Relaxed structures: InAl2NP2

One point defect at a time was put into InAl2NP2: Al vacancy; P vacancy; In vacancy. The perfect cell has 30 atoms. Its lattice was held, and the atoms relaxed.

A neutral Al vacancy in InAl2NP2 (Imm2), 30-atom cell, spin-polarized, relaxed in r2SCAN:
29
Lattice="5.6594 -5.5352 2.6284 -5.6594 -5.5352 -2.6284 7.5459 0 -5.2568" pbc="T T T"
Al 3.786 -7.184 -5.143
Al 7.616 -7.15 -5.136
Al 7.33 -3.925 -5.075
N 7.486 -5.543 -4.163
N 0.037 -5.511 -4.107
N 3.779 -5.761 -4.04
P 3.935 -9.227 -3.871
P 7.504 -1.89 -3.889
P 8.121 -9.108 -3.8
P 3.759 -1.814 -3.847
In 9.406 -5.533 -2.967
In 5.556 -5.576 -2.921
In -1.897 -5.471 -2.871
In 1.993 -5.49 -2.948
Al 1.942 -9.467 -2.518
Al 5.655 -1.578 -2.457
Al 5.847 -9.46 -2.422
Al 1.878 -1.612 -2.448
P 1.888 -7.408 -1.323
P 5.668 -3.645 -1.264
P -1.847 -7.465 -1.239
P 5.659 -7.477 -1.174
P -2.489 -3.58 -1.167
P 1.749 -3.637 -1.203
Al 3.695 -7.157 0.14
Al 3.745 -3.934 0.116
N 3.782 -5.532 1.101
N 7.563 -5.522 1.104
In 5.702 -5.462 2.361

A neutral Al vacancy in InAl2NP2 (Imm2), 30-atom cell, spin-polarized, relaxed in PBEsol:
29
Lattice="5.643 -5.534 2.6188 -5.643 -5.534 -2.6188 7.524 0 -5.2377" pbc="T T T"
P 4.996 -3.574 -6.353
Al 3.768 -7.173 -5.149
Al 7.591 -7.149 -5.097
Al 7.305 -3.926 -5.046
N 0.026 -5.506 -4.1
N 7.458 -5.541 -4.121
N 3.755 -5.755 -4.013
P 3.936 -9.197 -3.873
P 3.748 -1.958 -3.921
P 7.466 -1.874 -3.891
P 8.127 -9.11 -3.766
In 5.543 -5.57 -2.894
In 9.382 -5.557 -2.909
In 1.959 -5.488 -2.935
In -1.886 -5.436 -2.856
Al 1.95 -9.46 -2.52
Al 1.921 -1.613 -2.467
Al 5.591 -1.57 -2.482
Al 5.847 -9.448 -2.43
P 1.891 -7.411 -1.305
P 5.65 -3.629 -1.261
P 5.647 -7.474 -1.162
P -1.834 -7.448 -1.247
P 1.732 -3.634 -1.203
Al 3.726 -3.935 0.121
Al 3.69 -7.158 0.171
N 3.775 -5.526 1.119
N 7.565 -5.521 1.091
In 5.7 -5.446 2.337

A neutral P vacancy in InAl2NP2 (Imm2), 30-atom cell, spin-polarized, relaxed in r2SCAN:
29
Lattice="5.6594 -5.5352 2.6284 -5.6594 -5.5352 -2.6284 7.5459 0 -5.2568" pbc="T T T"
Al 3.768 -7.175 -5.14
Al 7.525 -7.182 -5.106
Al 4.008 -3.984 -5.088
Al 7.299 -3.98 -5.091
N 3.784 -5.585 -4.134
N 7.517 -5.581 -4.13
N 0.045 -5.522 -4.126
P 3.808 -9.19 -3.873
P 3.793 -1.945 -3.864
P 7.49 -1.939 -3.878
P 7.703 -9.189 -3.844
In 5.651 -5.551 -2.879
In 9.406 -5.566 -2.911
In 1.893 -5.516 -2.914
In -1.866 -5.168 -2.724
Al 1.894 -9.509 -2.499
Al 5.733 -9.498 -2.508
Al 1.922 -1.624 -2.426
Al 5.641 -1.587 -2.445
P -1.89 -7.371 -1.264
P 1.868 -7.475 -1.247
P 5.71 -7.488 -1.219
P 1.737 -3.651 -1.189
P 5.622 -3.63 -1.214
Al 3.777 -6.998 -0.057
Al 3.704 -3.889 0.157
N 3.755 -5.546 1.091
N 7.532 -5.543 1.126
In 5.675 -5.55 2.347

A neutral P vacancy in InAl2NP2 (Imm2), 30-atom cell, spin-polarized, relaxed in PBEsol:
29
Lattice="5.643 -5.534 2.6188 -5.643 -5.534 -2.6188 7.524 0 -5.2377" pbc="T T T"
Al 3.754 -7.169 -5.128
Al 7.497 -7.178 -5.085
Al 4.035 -3.981 -5.096
Al 7.238 -3.982 -5.096
N 3.784 -5.575 -4.122
N 7.482 -5.573 -4.11
N 0.045 -5.52 -4.09
P 3.804 -9.182 -3.864
P 3.783 -1.945 -3.865
P 7.461 -1.943 -3.874
P 7.693 -9.184 -3.828
In 5.63 -5.558 -2.857
In 9.367 -5.557 -2.905
In 1.906 -5.512 -2.906
In -1.854 -5.177 -2.731
Al 1.894 -9.508 -2.489
Al 5.724 -9.498 -2.497
Al 1.927 -1.628 -2.407
Al 5.624 -1.585 -2.435
P -1.887 -7.362 -1.274
P 1.859 -7.474 -1.245
P 5.695 -7.495 -1.201
P 1.72 -3.657 -1.182
P 5.604 -3.63 -1.211
Al 3.762 -7.006 -0.033
Al 3.685 -3.891 0.159
N 3.741 -5.542 1.106
N 7.521 -5.542 1.14
In 5.654 -5.544 2.341

A neutral In vacancy in InAl2NP2 (Imm2), 30-atom cell, spin-polarized, relaxed in r2SCAN:
29
Lattice="5.6594 -5.5352 2.6284 -5.6594 -5.5352 -2.6284 7.5459 0 -5.2568" pbc="T T T"
P 1.881 -6.26 -6.57
Al 3.773 -7.02 -5.152
Al 7.541 -7.414 -5.123
Al 3.793 -3.944 -4.977
N 7.517 -5.777 -4.162
N -0.05 -5.497 -4.057
P 3.718 -9.095 -3.968
N 3.801 -5.538 -4.015
P 3.736 -1.9 -3.859
P 7.545 -9.572 -3.73
In -1.937 -5.55 -2.858
In 5.685 -5.566 -2.852
In 9.474 -5.548 -2.928
In 1.862 -5.571 -2.836
Al 1.904 -9.511 -2.497
Al 5.627 -1.47 -2.531
Al 5.569 -9.451 -2.443
Al 1.867 -1.565 -2.431
P 5.712 -3.563 -1.308
P -1.898 -7.5 -1.23
P 1.901 -7.541 -1.206
P 5.658 -7.451 -1.196
P 1.877 -3.599 -1.189
P -1.9 -3.622 -1.136
Al 0.001 -4.403 -0.124
Al 3.802 -3.982 0.141
Al 3.782 -7.13 0.195
N 3.585 -5.544 1.02
N 7.767 -5.527 1.047

A neutral In vacancy in InAl2NP2 (Imm2), 30-atom cell, spin-polarized, relaxed in PBEsol (doubtful):
29
Lattice="5.643 -5.534 2.6188 -5.643 -5.534 -2.6188 7.524 0 -5.2377" pbc="T T T"
P 1.876 -6.35 -6.75
Al 3.633 -6.982 -5.16
Al 7.504 -7.461 -5.057
Al 3.74 -3.937 -4.95
N 7.486 -5.792 -4.12
P 3.719 -9.071 -3.971
N -0.029 -5.494 -4.025
N 3.772 -5.529 -3.984
P 7.515 -9.623 -3.753
P 3.765 -1.894 -3.819
In 9.423 -5.552 -2.901
In -1.891 -5.562 -2.835
In 1.859 -5.552 -2.819
In 5.648 -5.563 -2.845
Al 1.907 -9.488 -2.477
Al 5.737 -1.449 -2.542
Al 5.573 -9.454 -2.431
Al 1.871 -1.558 -2.408
P 5.706 -3.548 -1.309
P -1.922 -7.495 -1.196
P 1.887 -7.519 -1.198
P 5.644 -7.449 -1.189
P 1.872 -3.587 -1.183
P -1.913 -3.63 -1.13
Al -0.006 -4.404 -0.1
Al 3.777 -7.13 0.225
Al 3.797 -3.962 0.156
N 3.546 -5.531 1.02
N 7.8 -5.508 1.036
